Tetragonal ScPt8 from first principles

This crystal was modelled from TiPt8 (I4/mmm) by replacing Ti by Sc.

Our DFT code relaxed the cell in r2SCAN, with our DFT code's soft PAW datasets, plane waves to 500 eV, Gaussian smearing of 0.1 eV. A copy was also relaxed with the hybrid HISS (our DFT code), PBEsol (our DFT code) and the machine-learned potential SevenNet-0.

Computing times, on virtual CPUs of a shared AMD EPYC server
Method | k-points | One run
r2SCAN (our DFT code) | 9×9×9 | 83 s on 1 CPU
PBEsol (our DFT code) | 9×9×9 | 68 s on 1 CPU
r2SCAN-L (VASP) | 9×9×9 | not given
r2SCAN+SOC (our DFT code) | 9×9×9 | 56 s on 4 CPUs
HISS (our DFT code) | 9×9×9 | 56 s on 16 CPUs
SevenNet-0 | n/a | under 1 s on 1 CPU
One run is the wall time to compute the 9-atom cell from scratch, at fixed geometry with those k-points, plus any analysis of its bands, orbitals and charges, which differs between methods.

HISS tends to make a metal's bands too wide and its moments too large, so a GGA is often nearer to measurement. HISS is a doubly range-separated hybrid on PBE, with exact exchange only at middle range. The density of states is a broadened average over interpolated bands, and can be 20% or more from the value at the Fermi level itself.

data_ScPt8
_symmetry_space_group_name_H-M 'I4/mmm'
_symmetry_Int_Tables_number 139
_cell_length_a 8.394
_cell_length_b 8.394
_cell_length_c 3.956
_cell_angle_alpha 90
_cell_angle_beta 90
_cell_angle_gamma 90
loop_
_atom_site_label
_atom_site_fract_x
_atom_site_fract_y
_atom_site_fract_z
Sc1 0 0 0
Pt1 0.3352 0.3352 0
Pt2 0 0.3311 0

Property | Method and value
Formation energy (eV/atom) | r2SCAN gives −0.525, PBEsol gives −0.488, SevenNet-0 gives −0.448
Volume per atom (Å³) | r2SCAN gives 15.48, HISS gives 15.22, PBEsol gives 15.20, SevenNet-0 gives 15.87
Bulk modulus (GPa) | PBEsol gives 259, SevenNet-0 gives 207
Density of states at E_F (states/eV per atom) | r2SCAN gives 0.91, HISS gives 0.69, PBEsol gives 0.93
Shear modulus (GPa) | PBEsol gives 98, SevenNet-0 gives 39
Debye temperature from elasticity (K) | PBEsol gives 302, SevenNet-0 gives 194
Highest phonon at Γ (cm⁻¹) | r2SCAN gives 258, PBEsol gives 265, SevenNet-0 gives 186

It has no band gap in r2SCAN, and the states at the Fermi level are mainly Pt d. It has none in HISS either. The tight-binding model GFN1-xTB has no result, as it failed a test of convergence.

At 0 K, r2SCAN finds no imaginary vibration at the zone centre.